Relaxed structures: Ti3TaW4

Films of Ti3TaW4 were cut with (010) or (100) faces. Each has the bulk's composition, and bare surfaces. Indices refer to the conventional cell of the ordered crystal (Cmm2). The in-plane lattice was held at the bulk's, and all atoms relaxed.

The (010) surface of Ti3TaW4 (Cmm2), 9.0 Å film, relaxed in r2SCAN:
32
Lattice="3.1868 0 0 0 18.0342 0 0 0 19.7723" pbc="T T F"
Ti 0 6.859 6.446
Ti 1.593 13.435 6.45
Ta 1.593 17.849 6.418
Ti 0 2.336 6.475
W 1.593 9.112 6.575
W 0 11.186 6.572
W 1.593 4.55 6.737
W 0 15.716 6.661
Ti 1.593 2.358 8.708
Ti 1.593 6.821 8.705
Ti 0 13.472 8.722
Ta 0 18.014 8.711
W 0 4.583 8.763
W 0 9.055 8.765
W 1.593 11.238 8.765
W 1.593 15.723 8.77
W 1.593 4.583 11.009
W 1.593 9.055 11.007
W 0 11.238 11.007
W 0 15.723 11.003
Ti 0 2.358 11.064
Ti 0 6.821 11.068
Ti 1.593 13.472 11.05
Ta 1.593 18.014 11.062
W 0 4.55 13.035
W 1.593 15.716 13.111
W 0 9.112 13.197
W 1.593 11.186 13.201
Ti 1.593 2.336 13.297
Ti 1.593 6.859 13.326
Ti 0 13.435 13.323
Ta 0 17.849 13.354

The (010) surface of Ti3TaW4 (Cmm2), 9.0 Å film, relaxed in PBEsol:
32
Lattice="3.1569 0 0 0 17.8945 0 0 0 19.7723" pbc="T T F"
Ti 0 2.363 6.508
Ti 0 6.767 6.488
Ti 1.578 13.342 6.493
Ta 1.578 17.737 6.47
W 1.578 9.021 6.593
W 0 11.103 6.586
W 1.578 4.522 6.708
W 0 15.589 6.662
Ti 1.578 2.347 8.723
Ti 1.578 6.751 8.72
Ti 0 13.364 8.737
Ta 0 17.885 8.725
W 0 4.542 8.772
W 0 8.971 8.769
W 1.578 11.148 8.77
W 1.578 15.598 8.773
Ti 0 2.347 11.05
W 1.578 4.542 11
W 1.578 8.971 11.003
W 0 11.148 11.002
Ti 1.578 13.364 11.036
W 0 15.598 11
Ta 1.578 17.885 11.048
Ti 0 6.751 11.052
W 0 4.522 13.065
W 1.578 15.589 13.11
W 0 9.021 13.18
W 1.578 11.103 13.187
Ti 1.578 2.363 13.264
Ti 1.578 6.767 13.284
Ti 0 13.342 13.279
Ta 0 17.737 13.302
